Relaxed structures: Ag3In3Bi2

In Ag3In3Bi2 at 1.5 GPa, every In atom was replaced by Sb or Au. Each began in the structure of Ag3In3Bi2, and the atoms and the lattice relaxed at 1.5 GPa within its symmetry.

Ag3In3Bi2 (Pm), at 1.5 GPa, relaxed in PBEsol (VASP):
{"group": "Pm", "cell": {"a": 5.584, "b": 4.587, "c": 7.319, "beta": 99.52}, "sites": [["Ag", "1a", 0.1257, 0, 0.7978], ["Ag", "1b", 0.2602, 0.5, 0.0238], ["Ag", "1b", 0.8368, 0.5, 0.7277], ["Bi", "1a", 0.6349, 0, 0.9267], ["Bi", "1b", 0.315, 0.5, 0.5898], ["In", "1a", 0.2421, 0, 0.2529], ["In", "1a", 0.7604, 0, 0.4704], ["In", "1b", 0.825, 0.5, 0.211]]}

Ag3In3Bi2 (Pm), at 1.5 GPa, relaxed in revTPSS (VASP) (doubtful: it relaxed to a cell whose proportions differ from the given one's by over 8%):
{"group": "Pm", "cell": {"a": 5.666, "b": 4.784, "c": 6.774, "beta": 97.11}, "sites": [["Ag", "1a", 0.1212, 0, 0.802], ["Ag", "1b", 0.2704, 0.5, 0.0296], ["Ag", "1b", 0.856, 0.5, 0.7267], ["Bi", "1a", 0.6228, 0, 0.9286], ["Bi", "1b", 0.3397, 0.5, 0.5791], ["In", "1a", 0.2233, 0, 0.2618], ["In", "1a", 0.7464, 0, 0.4669], ["In", "1b", 0.8202, 0.5, 0.2053]]}

Ag3In3Bi2 (Pm), at 1.5 GPa, relaxed in LDA (SIESTA):
{"group": "Pm", "cell": {"a": 5.566, "b": 4.511, "c": 7.288, "beta": 99.75}, "sites": [["Ag", "1a", 0.1248, 0, 0.8016], ["Ag", "1b", 0.252, 0.5, 0.0235], ["Ag", "1b", 0.8385, 0.5, 0.7247], ["Bi", "1a", 0.6349, 0, 0.9269], ["Bi", "1b", 0.3164, 0.5, 0.5884], ["In", "1a", 0.2458, 0, 0.2545], ["In", "1a", 0.7646, 0, 0.4702], ["In", "1b", 0.823, 0.5, 0.2104]]}

Ag3Sb3Bi2 (Pm), at 1.5 GPa, relaxed in PBEsol (VASP):
{"group": "Pm", "cell": {"a": 5.953, "b": 4.106, "c": 8.343, "beta": 110.25}, "sites": [["Ag", "1a", 0.2472, 0, 0.8701], ["Ag", "1b", 0.12, 0.5, 0.0677], ["Ag", "1b", 0.9053, 0.5, 0.6812], ["Bi", "1a", 0.7492, 0, 0.8852], ["Bi", "1b", 0.3584, 0.5, 0.6183], ["Sb", "1a", 0.2263, 0, 0.3208], ["Sb", "1a", 0.777, 0, 0.4218], ["Sb", "1b", 0.6165, 0.5, 0.1351]]}

Ag3Sb3Bi2 (Pm), at 1.5 GPa, relaxed in revTPSS (VASP):
{"group": "Pm", "cell": {"a": 5.963, "b": 4.117, "c": 8.328, "beta": 110.48}, "sites": [["Ag", "1a", 0.2494, 0, 0.8724], ["Ag", "1b", 0.1159, 0.5, 0.0651], ["Ag", "1b", 0.9083, 0.5, 0.6841], ["Bi", "1a", 0.748, 0, 0.8838], ["Bi", "1b", 0.3578, 0.5, 0.617], ["Sb", "1a", 0.2258, 0, 0.318], ["Sb", "1a", 0.7793, 0, 0.4241], ["Sb", "1b", 0.6154, 0.5, 0.1354]]}

Ag3Sb3Bi2 (Pm), at 1.5 GPa, relaxed in LDA (SIESTA):
{"group": "Pm", "cell": {"a": 5.916, "b": 4.124, "c": 8.203, "beta": 110.11}, "sites": [["Ag", "1a", 0.2417, 0, 0.8667], ["Ag", "1b", 0.121, 0.5, 0.0616], ["Ag", "1b", 0.9086, 0.5, 0.6864], ["Bi", "1a", 0.7462, 0, 0.8864], ["Bi", "1b", 0.3574, 0.5, 0.6173], ["Sb", "1a", 0.2254, 0, 0.3155], ["Sb", "1a", 0.7811, 0, 0.428], ["Sb", "1b", 0.6187, 0.5, 0.1381]]}

Ag3Au3Bi2 (Pm), at 1.5 GPa, relaxed in PBEsol (VASP):
{"group": "Pm", "cell": {"a": 5.848, "b": 4.623, "c": 5.854, "beta": 90.72}, "sites": [["Ag", "1a", 0.1449, 0, 0.2486], ["Ag", "1b", 0.2713, 0.5, 0.0023], ["Ag", "1b", 0.8605, 0.5, 0.2518], ["Au", "1a", 0.1435, 0, 0.75], ["Au", "1a", 0.7297, 0, 0.4922], ["Au", "1b", 0.8523, 0.5, 0.7556], ["Bi", "1a", 0.6176, 0, 0.9989], ["Bi", "1b", 0.3803, 0.5, 0.5006]]}

Ag3Au3Bi2 (Pm), at 1.5 GPa, relaxed in revTPSS (VASP):
{"group": "Pm", "cell": {"a": 5.526, "b": 4.749, "c": 5.979, "beta": 93.11}, "sites": [["Ag", "1a", 0.1578, 0, 0.2597], ["Ag", "1b", 0.2899, 0.5, 0.0181], ["Ag", "1b", 0.8468, 0.5, 0.2414], ["Au", "1a", 0.1405, 0, 0.7648], ["Au", "1a", 0.7095, 0, 0.4771], ["Au", "1b", 0.8566, 0.5, 0.7394], ["Bi", "1a", 0.6374, 0, 0.984], ["Bi", "1b", 0.3617, 0.5, 0.5156]]}

Ag3Au3Bi2 (Pm), at 1.5 GPa, relaxed in LDA (SIESTA):
{"group": "Pm", "cell": {"a": 5.625, "b": 4.635, "c": 5.851, "beta": 90.02}, "sites": [["Ag", "1a", 0.145, 0, 0.2459], ["Ag", "1b", 0.2784, 0.5, 0.0017], ["Ag", "1b", 0.8593, 0.5, 0.2542], ["Au", "1a", 0.1466, 0, 0.7503], ["Au", "1a", 0.7202, 0, 0.495], ["Au", "1b", 0.852, 0.5, 0.7537], ["Bi", "1a", 0.627, 0, 0.9997], ["Bi", "1b", 0.3716, 0.5, 0.4995]]}
